Relaxed structures: KO4Cl

In KO4Cl, every K atom was replaced by Li, Na or Rb. Each began in the structure of KO4Cl, and the atoms and the lattice relaxed within its symmetry.

KO4Cl (I-42m), relaxed in r2SCAN (VASP):
{"group": "I-42m", "cell": {"a": 5.4, "c": 6.907}, "sites": [["Cl", "2b", 0, 0, 0.5], ["K", "2a", 0, 0, 0], ["O", "8i", 0.1538, 0.1538, 0.3778]]}

KO4Cl (I-42m), relaxed in PBEsol (Quantum ESPRESSO):
{"group": "I-42m", "cell": {"a": 5.434, "c": 6.926}, "sites": [["Cl", "2b", 0, 0, 0.5], ["K", "2a", 0, 0, 0], ["O", "8i", 0.1534, 0.1534, 0.3776]]}

KO4Cl (I-42m), relaxed in LDA (VASP):
{"group": "I-42m", "cell": {"a": 5.247, "c": 6.685}, "sites": [["Cl", "2b", 0, 0, 0.5], ["K", "2a", 0, 0, 0], ["O", "8i", 0.1584, 0.1584, 0.3733]]}

KO4Cl (I-42m), relaxed in OFR2 (VASP):
{"group": "I-42m", "cell": {"a": 5.363, "c": 6.85}, "sites": [["Cl", "2b", 0, 0, 0.5], ["K", "2a", 0, 0, 0], ["O", "8i", 0.1568, 0.1568, 0.3749]]}

KO4Cl (I-42m), relaxed in MS2 (VASP):
{"group": "I-42m", "cell": {"a": 5.444, "c": 6.969}, "sites": [["Cl", "2b", 0, 0, 0.5], ["K", "2a", 0, 0, 0], ["O", "8i", 0.1535, 0.1535, 0.3781]]}

KO4Cl (I-42m), relaxed in HSE06 (VASP):
{"group": "I-42m", "cell": {"a": 5.474, "c": 7.035}, "sites": [["Cl", "2b", 0, 0, 0.5], ["K", "2a", 0, 0, 0], ["O", "8i", 0.1503, 0.1503, 0.3814]]}

LiO4Cl (I-42m), relaxed in PBEsol (Quantum ESPRESSO):
{"group": "I-42m", "cell": {"a": 4.296, "c": 7.938}, "sites": [["Cl", "2b", 0, 0, 0.5], ["Li", "2a", 0, 0, 0], ["O", "8i", 0.1943, 0.1943, 0.3938]]}

LiO4Cl (I-42m), relaxed in LDA (VASP):
{"group": "I-42m", "cell": {"a": 4.258, "c": 7.038}, "sites": [["Cl", "2b", 0, 0, 0.5], ["Li", "2a", 0, 0, 0], ["O", "8i", 0.1959, 0.1959, 0.3807]]}

LiO4Cl (I-42m), relaxed in OFR2 (VASP):
{"group": "I-42m", "cell": {"a": 4.31, "c": 7.369}, "sites": [["Cl", "2b", 0, 0, 0.5], ["Li", "2a", 0, 0, 0], ["O", "8i", 0.1952, 0.1952, 0.3842]]}

LiO4Cl (I-42m), relaxed in MS2 (VASP):
{"group": "I-42m", "cell": {"a": 4.288, "c": 7.71}, "sites": [["Cl", "2b", 0, 0, 0.5], ["Li", "2a", 0, 0, 0], ["O", "8i", 0.195, 0.195, 0.3905]]}

LiO4Cl (I-42m), relaxed in HSE06 (VASP) (doubtful: it relaxed to a cell whose proportions differ from the given one's by over 8%):
{"group": "I-42m", "cell": {"a": 4.295, "c": 8.198}, "sites": [["Cl", "2b", 0, 0, 0.5], ["Li", "2a", 0, 0, 0], ["O", "8i", 0.192, 0.192, 0.3991]]}

NaO4Cl (I-42m), relaxed in r2SCAN (VASP):
{"group": "I-42m", "cell": {"a": 4.938, "c": 6.318}, "sites": [["Cl", "2b", 0, 0, 0.5], ["Na", "2a", 0, 0, 0], ["O", "8i", 0.168, 0.168, 0.3664]]}

NaO4Cl (I-42m), relaxed in PBEsol (Quantum ESPRESSO):
{"group": "I-42m", "cell": {"a": 4.994, "c": 6.403}, "sites": [["Cl", "2b", 0, 0, 0.5], ["Na", "2a", 0, 0, 0], ["O", "8i", 0.1667, 0.1667, 0.3674]]}

NaO4Cl (I-42m), relaxed in LDA (VASP):
{"group": "I-42m", "cell": {"a": 4.83, "c": 6.189}, "sites": [["Cl", "2b", 0, 0, 0.5], ["Na", "2a", 0, 0, 0], ["O", "8i", 0.1719, 0.1719, 0.3629]]}

NaO4Cl (I-42m), relaxed in OFR2 (VASP):
{"group": "I-42m", "cell": {"a": 4.942, "c": 6.309}, "sites": [["Cl", "2b", 0, 0, 0.5], ["Na", "2a", 0, 0, 0], ["O", "8i", 0.17, 0.17, 0.3639]]}

NaO4Cl (I-42m), relaxed in MS2 (VASP):
{"group": "I-42m", "cell": {"a": 4.958, "c": 6.364}, "sites": [["Cl", "2b", 0, 0, 0.5], ["Na", "2a", 0, 0, 0], ["O", "8i", 0.1682, 0.1682, 0.3663]]}

NaO4Cl (I-42m), relaxed in HSE06 (VASP):
{"group": "I-42m", "cell": {"a": 5.007, "c": 6.467}, "sites": [["Cl", "2b", 0, 0, 0.5], ["Na", "2a", 0, 0, 0], ["O", "8i", 0.1641, 0.1641, 0.371]]}

RbO4Cl (I-42m), relaxed in r2SCAN (VASP):
{"group": "I-42m", "cell": {"a": 5.633, "c": 7.253}, "sites": [["Cl", "2b", 0, 0, 0.5], ["O", "8i", 0.1476, 0.1476, 0.3838], ["Rb", "2a", 0, 0, 0]]}

RbO4Cl (I-42m), relaxed in PBEsol (Quantum ESPRESSO):
{"group": "I-42m", "cell": {"a": 5.65, "c": 7.24}, "sites": [["Cl", "2b", 0, 0, 0.5], ["O", "8i", 0.1477, 0.1477, 0.3831], ["Rb", "2a", 0, 0, 0]]}

RbO4Cl (I-42m), relaxed in LDA (VASP):
{"group": "I-42m", "cell": {"a": 5.461, "c": 7.0}, "sites": [["Cl", "2b", 0, 0, 0.5], ["O", "8i", 0.1524, 0.1524, 0.3792], ["Rb", "2a", 0, 0, 0]]}

RbO4Cl (I-42m), relaxed in OFR2 (VASP):
{"group": "I-42m", "cell": {"a": 5.587, "c": 7.187}, "sites": [["Cl", "2b", 0, 0, 0.5], ["O", "8i", 0.1507, 0.1507, 0.381], ["Rb", "2a", 0, 0, 0]]}

RbO4Cl (I-42m), relaxed in MS2 (VASP):
{"group": "I-42m", "cell": {"a": 5.673, "c": 7.305}, "sites": [["Cl", "2b", 0, 0, 0.5], ["O", "8i", 0.1474, 0.1474, 0.3839], ["Rb", "2a", 0, 0, 0]]}

RbO4Cl (I-42m), relaxed in HSE06 (VASP):
{"group": "I-42m", "cell": {"a": 5.697, "c": 7.361}, "sites": [["Cl", "2b", 0, 0, 0.5], ["O", "8i", 0.1445, 0.1445, 0.3868], ["Rb", "2a", 0, 0, 0]]}

RbO4Cl (I-42m), held on the lattice of KO4Cl, relaxed in r2SCAN (VASP):
{"group": "I-42m", "cell": {"a": 5.401, "c": 6.904}, "sites": [["Cl", "2b", 0, 0, 0.5], ["O", "8i", 0.1535, 0.1535, 0.3783], ["Rb", "2a", 0, 0, 0]]}

RbO4Cl (I-42m), held on the lattice of KO4Cl, relaxed in PBEsol (Quantum ESPRESSO):
{"group": "I-42m", "cell": {"a": 5.434, "c": 6.926}, "sites": [["Cl", "2b", 0, 0, 0.5], ["O", "8i", 0.1532, 0.1532, 0.378], ["Rb", "2a", 0, 0, 0]]}

RbO4Cl (I-42m), held on the lattice of KO4Cl, relaxed in LDA (VASP):
{"group": "I-42m", "cell": {"a": 5.248, "c": 6.684}, "sites": [["Cl", "2b", 0, 0, 0.5], ["O", "8i", 0.158, 0.158, 0.3738], ["Rb", "2a", 0, 0, 0]]}

RbO4Cl (I-42m), held on the lattice of KO4Cl, relaxed in OFR2 (VASP):
{"group": "I-42m", "cell": {"a": 5.363, "c": 6.848}, "sites": [["Cl", "2b", 0, 0, 0.5], ["O", "8i", 0.1564, 0.1564, 0.3755], ["Rb", "2a", 0, 0, 0]]}

RbO4Cl (I-42m), held on the lattice of KO4Cl, relaxed in MS2 (VASP):
{"group": "I-42m", "cell": {"a": 5.444, "c": 6.968}, "sites": [["Cl", "2b", 0, 0, 0.5], ["O", "8i", 0.1531, 0.1531, 0.3785], ["Rb", "2a", 0, 0, 0]]}

RbO4Cl (I-42m), held on the lattice of KO4Cl, relaxed in HSE06 (VASP):
{"group": "I-42m", "cell": {"a": 5.473, "c": 7.035}, "sites": [["Cl", "2b", 0, 0, 0.5], ["O", "8i", 0.15, 0.15, 0.3817], ["Rb", "2a", 0, 0, 0]]}
